Relaxed structures: CoNiSi2

The amount of Sb in strained CoNiSi2 was varied, by putting it in place of one Si atom (site 2 of 2) in cells of 32, 16 and 8 atoms. In each cell the atoms and the lattice normal to the strained plane relaxed.

Sb substituting for Si (site 2 of 2) in CoNiSi2 (Pmn21), under -1.5% of biaxial strain in the (100) plane (on the ordered crystal's own axes), 6.25% Sb, relaxed in PBEsol:
32
Lattice="-5.088 -5.6335 0 5.088 -5.6335 0 5.088 0 6.5988" pbc="T T T"
Ni -1.321 -9.524 0.009
Si 2.899 -6.064 0.02
Sb 2.195 -8.984 1.65
Co -1.254 -7.356 1.65
Co 3.914 -7.283 1.65
Ni 1.285 -6.668 1.65
Si 4.808 -5.153 1.65
Si -0.315 -5.147 1.65
Si 2.17 -3.319 1.65
Ni 1.329 -1.086 1.65
Si 5.447 -7.989 3.302
Si 0.254 -7.95 3.342
Si 2.899 -6.064 3.279
Ni 3.767 -3.891 3.29
Si 2.902 -0.494 3.321
Ni 3.829 -9.555 3.39
Co 1.235 -4.538 3.37
Co 6.303 -4.602 3.465
Co 3.85 -7.364 4.899
Ni 1.324 -6.718 4.925
Si 4.719 -5.237 4.932
Si 2.196 -3.238 4.935
Si 2.196 -8.872 4.964
Ni 6.412 -6.718 4.974
Si -0.369 -5.237 4.966
Co 3.85 -1.731 5
Co 1.215 -4.602 6.433
Co 6.323 -4.538 6.528
Ni 3.829 -3.922 6.509
Si 5.342 -7.95 6.556
Si 2.902 -6.127 6.577
Si 5.447 -2.356 6.596

Sb substituting for Si (site 2 of 2) in CoNiSi2 (Pmn21), under -1.5% of biaxial strain in the (100) plane (on the ordered crystal's own axes), 12.5% Sb, relaxed in PBEsol:
16
Lattice="-5.088 0 -3.3611 5.088 0 -3.3611 0 -5.6335 3.3611" pbc="T T T"
Ni 1.348 -1.072 -5.042
Si 0.285 -2.297 -3.396
Si -2.186 -0.474 -3.393
Si 2.902 -0.474 -3.33
Ni -1.266 -3.913 -3.243
Si -0.261 -5.194 -1.681
Sb 2.192 -3.384 -1.681
Si -2.896 -3.232 -1.681
Co -1.241 -1.704 -1.681
Co 3.898 -1.67 -1.681
Ni 1.281 -1.066 -1.681
Co -3.877 -4.594 -0.18
Ni -1.266 -3.913 -0.118
Si 0.285 -2.297 0.035
Co 1.211 -4.594 0.18
Si -0.408 -5.19 1.681

Sb substituting for Si (site 2 of 2) in CoNiSi2 (Pmn21), under -1.5% of biaxial strain in the (100) plane (on the ordered crystal's own axes), 25% Sb, relaxed in PBEsol:
8
Lattice="0 0 3.5146 -5.088 0 0 0 -5.6335 0" pbc="T T T"
Co -3.901 -4.714 0
Ni -1.209 -3.923 0
Si -4.865 -2.158 0
Si -2.167 -0.507 0
Si -0.323 -5.159 1.757
Sb -2.911 -3.369 1.757
Co -1.198 -1.646 1.757
Ni -3.776 -1.057 1.757
